Au5Hg (P3m1)

Au5Hg was derived from Ag5Hg (P3m1; itself made from Ag by substitution) by replacing Ag by Au.

PBE: plane-wave DFT (VASP), gave the structure
PET-OMAD-S: machine-learned potential, relaxed for itself

Computing times, on virtual CPUs of a shared server
Method | k-points | One run
PBE (VASP) | 12×12×1 | not given
r2SCAN (Quantum ESPRESSO) | 12×12×1 | 3.6 min on 8 CPUs
PET-OMAD-S | n/a | under 1 s on 1 CPU
One run is the wall time to compute the 12-atom cell from scratch, at fixed geometry with those k-points, plus any analysis of its bands, orbitals and charges, which differs between methods.

The density of states is a broadened average over interpolated bands, and can be 20% or more from the value at the Fermi level itself.

The crystal is trigonal, P3m1 (No. 156), with a = 3.016 Å, c = 28.549 Å. Its sites are Au 1a (0, 0, 0.9947), 1b (1/3, 2/3, 0.0761), 1c (2/3, 1/3, 0.2509), 1a (0, 0, 0.3330), 1a (0, 0, 0.5069), 1c (2/3, 1/3, 0.5886), 1a (0, 0, 0.6698), 1a (0, 0, 0.8322), 1b (1/3, 2/3, 0.7510), 1c (2/3, 1/3, 0.9134); Hg 1a (0, 0, 0.1635), 1b (1/3, 2/3, 0.4200).

Formation energy (eV/atom): PBE gives 0.052, PET-OMAD-S gives 0.026
Volume per atom (Å³): PBE gives 18.74, PET-OMAD-S gives 17.56
Bulk modulus (GPa): PET-OMAD-S gives 141
Density of states within 0.4 eV of E_F (states/eV per atom): PBE gives 0.30

It has no band gap in PBE.

At 0 K, PET-OMAD-S finds no imaginary vibration in a supercell of 48 atoms. In PBE it is unstable against its elements.